Crystal record: CdZn6O7 (C2/m)

The starting structure is that of ZnO (Fm-3m), with 1/7 of the Zn replaced by Cd in one ordered arrangement.

How was it computed?
PBE: plane-wave DFT, gave the structure
MACE-MPA-0: machine-learned potential, relaxed for itself
r2SCAN+D3(BJ)-ATM: meta-GGA DFT, relaxed for itself

Computing times, on virtual CPUs of a shared Intel Xeon (Granite Rapids) server
Method | k-points | One run
PBE | 9×9×3 | 76 s on 2 CPUs
r2SCAN+D3(BJ)-ATM | 9×9×3 | 63 s on 2 CPUs
PBE0+D4 | 5×5×2 | 2.2 min on 4 CPUs
MACE-MPA-0 | n/a | under 1 s on 1 CPU
One run is the wall time to compute the 14-atom cell from scratch, at fixed geometry with those k-points, plus any analysis of its bands, orbitals and charges, which differs between methods.

Where are the atoms?
The crystal is monoclinic (C2/m). Its primitive cell in extended XYZ format, in Å:
14
Lattice="5.1475 -1.5483 0.0007 5.1475 1.5483 0.0007 -0.9347 0 9.3661" pbc="T T T"
O 7.836 0 8.551
O 4.171 0 2.117
O -0.467 0 4.683
O 5.19 0 7.25
O 1.524 0 0.817
O 6.989 0 3.404
O 2.371 0 5.964
Zn 8.883 0 6.614
Zn 0.477 0 2.753
Zn 6.087 0 5.327
Zn 1.423 0 7.93
Zn 7.937 0 1.438
Zn 3.273 0 4.04
Cd 5.147 0 0.001

Zn has 6 O at 2.09 to 2.40 Å; Cd has 6 O at 2.32 to 2.33 Å.

What does the calculation predict?
Formation energy (eV/atom): PBE gives −1.209, MACE-MPA-0 gives −1.371, r2SCAN+D3(BJ)-ATM gives −1.489
Bulk modulus (GPa): PBE gives 147, MACE-MPA-0 gives 160
Shear modulus (GPa): PBE gives 52, MACE-MPA-0 gives 55

What is known of its stability?
At 0 K, PBE finds no imaginary vibration at the zone centre.